Relaxed structures: Sn

In pure Sn, one Sn atom in 32 was replaced by Se, Pd or Pt. All runs used one cell of 32 atoms, in which the atoms and the lattice relaxed.

Se substituting for Sn in Sn (Fd-3m), 1 in 32, relaxed in r2SCAN:
{"group": "I-43m", "cell": {"a": 13.151}, "sites": [["Se", "2a", 0, 0, 0], ["Sn", "6b", 0, 0, 0.5], ["Sn", "8c", 0.1252, 0.1252, 0.1252], ["Sn", "24g", 0.0014, 0.2496, 0.7504], ["Sn", "24g", 0.1244, 0.3745, 0.3745]]}

Se substituting for Sn in Sn (Fd-3m), 1 in 32, relaxed in PBEsol:
{"group": "I-43m", "cell": {"a": 13.09}, "sites": [["Se", "2a", 0, 0, 0], ["Sn", "6b", 0, 0, 0.5], ["Sn", "8c", 0.1249, 0.1249, 0.1249], ["Sn", "24g", 0.0015, 0.2495, 0.7505], ["Sn", "24g", 0.1243, 0.3744, 0.3744]]}

Se substituting for Sn in Sn (Fd-3m), 1 in 32, relaxed in r2SCAN+rVV10:
{"group": "I-43m", "cell": {"a": 13.084}, "sites": [["Se", "2a", 0, 0, 0], ["Sn", "6b", 0, 0, 0.5], ["Sn", "8c", 0.1251, 0.1251, 0.1251], ["Sn", "24g", 0.0015, 0.2495, 0.7505], ["Sn", "24g", 0.1243, 0.3744, 0.3744]]}

Pd substituting for Sn in Sn (Fd-3m), 1 in 32, relaxed in r2SCAN:
{"group": "I-43m", "cell": {"a": 13.067}, "sites": [["Pd", "2a", 0, 0, 0], ["Sn", "6b", 0, 0, 0.5], ["Sn", "8c", 0.115, 0.115, 0.115], ["Sn", "24g", 0.0015, 0.2475, 0.2475], ["Sn", "24g", 0.1257, 0.1257, 0.6261]]}

Pd substituting for Sn in Sn (Fd-3m), 1 in 32, relaxed in PBEsol:
{"group": "I-43m", "cell": {"a": 13.013}, "sites": [["Pd", "2a", 0, 0, 0], ["Sn", "6b", 0, 0, 0.5], ["Sn", "8c", 0.1143, 0.1143, 0.1143], ["Sn", "24g", 0.0022, 0.2474, 0.2474], ["Sn", "24g", 0.1257, 0.1257, 0.6264]]}

Pd substituting for Sn in Sn (Fd-3m), 1 in 32, relaxed in r2SCAN+rVV10:
{"group": "I-43m", "cell": {"a": 13.001}, "sites": [["Pd", "2a", 0, 0, 0], ["Sn", "6b", 0, 0, 0.5], ["Sn", "8c", 0.1147, 0.1147, 0.1147], ["Sn", "24g", 0.0019, 0.2474, 0.2474], ["Sn", "24g", 0.1257, 0.1257, 0.6263]]}

Pt substituting for Sn in Sn (Fd-3m), 1 in 32, relaxed in r2SCAN:
{"group": "I-43m", "cell": {"a": 13.071}, "sites": [["Pt", "2a", 0, 0, 0], ["Sn", "6b", 0, 0, 0.5], ["Sn", "8c", 0.1145, 0.1145, 0.1145], ["Sn", "24g", 0.001, 0.2474, 0.2474], ["Sn", "24g", 0.1258, 0.3741, 0.3741]]}

Pt substituting for Sn in Sn (Fd-3m), 1 in 32, relaxed in PBEsol:
{"group": "I-43m", "cell": {"a": 13.016}, "sites": [["Pt", "2a", 0, 0, 0], ["Sn", "6b", 0, 0, 0.5], ["Sn", "8c", 0.1142, 0.1142, 0.1142], ["Sn", "24g", 0.0016, 0.2474, 0.2474], ["Sn", "24g", 0.1258, 0.1258, 0.626]]}

Pt substituting for Sn in Sn (Fd-3m), 1 in 32, relaxed in r2SCAN+rVV10:
{"group": "I-43m", "cell": {"a": 13.002}, "sites": [["Pt", "2a", 0, 0, 0], ["Sn", "6b", 0, 0, 0.5], ["Sn", "8c", 0.1145, 0.1145, 0.1145], ["Sn", "24g", 0.0014, 0.2474, 0.2474], ["Sn", "24g", 0.1258, 0.1258, 0.626]]}
